Relaxed structures: TiNbO4

Films of TiNbO4 with (100) faces were cut to different thicknesses. Each has the bulk's composition, and bare surfaces. The in-plane lattice was held at the bulk's, and all atoms relaxed.

The (100) surface of TiNbO4 (I-4m2), 3.9 Å film, relaxed in PBEsol (VASP):
12
Lattice="3.9022 0 0 0 9.5639 0 0 0 14.9509" pbc="T T F"
O 0 9.022 6.317
O 1.951 6.833 6.437
O 1.951 2.938 6.48
O 0 5.113 6.5
Ti 0 7.111 6.79
Nb 1.951 4.847 6.928
Nb 0 0.065 8.023
Ti 1.951 2.329 8.161
O 1.951 0.332 8.451
O 0 2.051 8.514
O 0 7.72 8.471
O 1.951 4.24 8.634

The (100) surface of TiNbO4 (I-4m2), 5.9 Å film, spin-polarized, relaxed in PBEsol (VASP):
18
Lattice="3.9022 0 0 0 9.5639 0 0 0 16.9017" pbc="T T F"
O 0 5.139 6.18
O 1.951 6.869 6.183
Nb 1.951 4.821 6.624
Ti 0 7.207 6.613
O 0 9.003 6.569
O 1.951 2.969 6.801
O 1.951 0.026 8.451
O 0 1.997 8.451
Ti 1.951 2.013 8.451
O 1.951 5.181 8.451
O 0 7.237 8.451
Nb 0 9.562 8.451
O 1.951 2.969 10.1
Nb 1.951 4.821 10.278
Ti 0 7.207 10.289
O 0 9.003 10.333
O 0 5.139 10.722
O 1.951 6.869 10.718

The (100) surface of TiNbO4 (I-4m2), 7.8 Å film, relaxed in PBEsol (VASP):
24
Lattice="3.9022 0 0 0 9.5639 0 0 0 18.8526" pbc="T T F"
O 1.951 6.824 6.323
O 0 5.101 6.378
O 0 8.991 6.469
O 1.951 2.939 6.573
Nb 1.951 4.845 6.814
Ti 0 7.093 6.764
Nb 0 0.115 8.174
Ti 1.951 2.281 8.295
O 1.951 0.308 8.449
O 0 2.114 8.43
O 0 7.484 8.503
O 1.951 4.506 8.601
O 1.951 2.702 10.35
O 0 9.288 10.251
O 0 5.09 10.404
O 1.951 6.896 10.422
Ti 0 7.063 10.558
Nb 1.951 4.896 10.679
Nb 0 0.063 12.039
Ti 1.951 2.311 12.089
O 0 7.721 12.279
O 1.951 4.209 12.383
O 1.951 0.319 12.474
O 0 2.042 12.53
